Tetragonal InCuBi2O2S2 from first principles

This crystal was built from AgCuBi2O2S2 (P-4m2) by replacing Ag by Li, then replacing Li by In.

Method
We optimised the atoms and lattice with plane-wave r2SCAN+D3(BJ) in VASP, keeping the symmetry. We then ran WC (Quantum ESPRESSO) and SG4 (VASP) on the result. For comparison we relaxed it with rev-vdW-DF2 (VASP).

Computing times, on virtual CPUs of a shared Intel Xeon server
Method | k-points | One run
r2SCAN+D3(BJ) (VASP) | 10×10×5 | not given
rev-vdW-DF2 (VASP) | 10×10×5 | not given
WC (Quantum ESPRESSO) | 10×10×5 | 3.4 min on 6 CPUs
SG4 (VASP) | 10×10×5 | not given
r2SCAN+rVV10 (VASP) | 10×10×5 | not given
One run is the wall time to compute the 8-atom cell from scratch, at fixed geometry with those k-points, plus any analysis of its bands, orbitals and charges, which differs between methods.

A machine-learned potential finds that this structure, once disturbed, distorts and gains at least 159 meV per atom. The formation energy's elemental references include the S8 molecule. SG4 is a GGA for solids, built on the semiclassical atom's expansion to fourth order. The density of states is a broadened average over interpolated bands, and can be 20% or more from the value at the Fermi level itself.

Structure
The crystal is tetragonal (P-4m2). Its primitive cell in fractional coordinates:
a, b, c = 3.87, 3.87, 9.758 Å; α, β, γ = 90°, 90°, 90°
O 0.5 0.5 0.5
O 0 0 0.5
S 0 0.5 0.7907
S 0.5 0 0.2093
Cu 0.5 0.5 0
In 0 0 0
Bi 0 0.5 0.3698
Bi 0.5 0 0.6302

Properties
Method | Formation energy (eV/atom) | Volume per atom (Å³) | Density of states at E_F (states/eV per atom)
r2SCAN+D3(BJ) | −0.633 | 18.27 | 0.22
rev-vdW-DF2 | −0.655 | 18.64 | 0.26
WC | n/a | n/a | 0.30
SG4 | n/a | n/a | 0.31

It has no band gap in r2SCAN+D3(BJ).